Relaxed structures: SnPt2S6

One point defect at a time was put into SnPt2S6: S vacancy (site 3 of 3); S-on-Sn antisite; Pt interstitial. The perfect cell has 36 atoms. Its lattice was held, and the atoms relaxed.

A neutral S vacancy (site 3 of 3) in SnPt2S6 (P-3m1), 36-atom cell, relaxed in PBE+D3(BJ):
{"group": "P3m1", "cell": {"a": 7.21, "c": 15.317}, "sites": [["Pt", "1b", "1/3", "2/3", 0.1518], ["Pt", "1b", "1/3", "2/3", 0.8519], ["Pt", "3d", 0.3333, 0.1666, 0.8501], ["Pt", "3d", 0.3337, 0.1669, 0.1501], ["S", "1a", 0, 0, 0.5972], ["S", "1a", 0, 0, 0.9279], ["S", "1c", "2/3", "1/3", 0.0721], ["S", "1c", "2/3", "1/3", 0.4009], ["S", "1c", "2/3", "1/3", 0.7711], ["S", "3d", 0.003, 0.5015, 0.5955], ["S", "3d", 0.164, 0.3279, 0.3992], ["S", "3d", 0.1643, 0.3287, 0.0766], ["S", "3d", 0.1673, 0.3347, 0.7723], ["S", "3d", 0.5005, 0.001, 0.2301], ["S", "3d", 0.5014, 0.0027, 0.9286], ["Sn", "1b", "1/3", "2/3", 0.4944], ["Sn", "3d", 0.3332, 0.1666, 0.4987]]}

A neutral S-on-Sn antisite in SnPt2S6 (P-3m1), 36-atom cell, relaxed in PBE+D3(BJ):
{"group": "P-3m1", "cell": {"a": 7.21, "c": 15.317}, "sites": [["Pt", "2c", 0, 0, 0.1524], ["Pt", "6i", 0.0002, 0.5001, 0.1526], ["S", "1b", 0, 0, 0.5], ["S", "2d", "1/3", "2/3", 0.0748], ["S", "2d", "1/3", "2/3", 0.4029], ["S", "2d", "1/3", "2/3", 0.7679], ["S", "6i", 0.1598, 0.3196, 0.5953], ["S", "6i", 0.1666, 0.3332, 0.2309], ["S", "6i", 0.1668, 0.3336, 0.9252], ["Sn", "3f", 0, 0.5, 0.5]]}

A neutral Pt interstitial in SnPt2S6 (P-3m1), 36-atom cell, relaxed in PBE+D3(BJ):
37
Lattice="7.2102 0 0 -3.6051 6.2442 0 0 0 15.317" pbc="T T T"
S 1.766 0.969 1.049
S 5.347 0.969 1.049
S 3.556 4.088 1.041
S -0.049 4.099 1.064
Pt 1.769 3.049 2.243
Pt 5.344 3.049 2.243
Pt 3.556 6.155 2.213
Pt -0.049 6.172 2.253
S -0.049 1.961 3.41
S 3.556 2.032 3.434
S -1.858 5.131 3.454
S 1.76 5.131 3.454
Pt -0.049 1.121 5.602
S 2.143 1.307 6.06
S 4.97 1.307 6.06
S -0.049 4.208 6.292
S 3.556 4.272 6.319
Sn 3.556 0.019 7.79
Sn 1.785 3.169 7.767
Sn 5.327 3.169 7.767
Sn 7.161 0.031 7.942
S 3.556 2.114 9.309
S -0.049 2.2 9.313
S -1.84 5.26 9.303
S 1.742 5.26 9.303
S 1.754 1.021 11.817
S 5.358 1.021 11.817
S -0.049 4.146 11.822
S 3.556 4.141 11.814
Pt 1.754 3.099 13.014
Pt 5.359 3.099 13.014
Pt -0.049 6.221 13.018
Pt 3.556 6.222 13.014
S -0.049 2.059 14.202
S 3.556 2.055 14.198
S -1.854 5.177 14.201
S 1.757 5.177 14.201
